Relaxed structures: MgTi2O5

In MgTi2O5, every Ti atom was replaced by Zr, Nb or Sn. Each began in the structure of MgTi2O5, and the atoms and the lattice relaxed within its symmetry.

MgNb2O5 (Cmcm), relaxed in PBEsol (VASP):
{"group": "Cmcm", "cell": {"a": 3.71, "b": 10.843, "c": 9.777}, "sites": [["Mg", "4c", 0, 0.1817, 0.75], ["Nb", "8f", 0, 0.1222, 0.0916], ["O", "4c", 0, 0.2469, 0.25], ["O", "8f", 0, 0.0569, 0.6059], ["O", "8f", 0, 0.3217, 0.5711]]}

MgNb2O5 (Cmcm), held on the lattice of MgTi2O5, relaxed in PBEsol (VASP):
{"group": "Cmcm", "cell": {"a": 3.728, "b": 9.715, "c": 9.991}, "sites": [["Mg", "4c", 0, 0.2172, 0.75], ["Nb", "8f", 0, 0.1187, 0.062], ["O", "4c", 0, 0.212, 0.25], ["O", "8f", 0, 0.0632, 0.6311], ["O", "8f", 0, 0.3253, 0.5539]]}
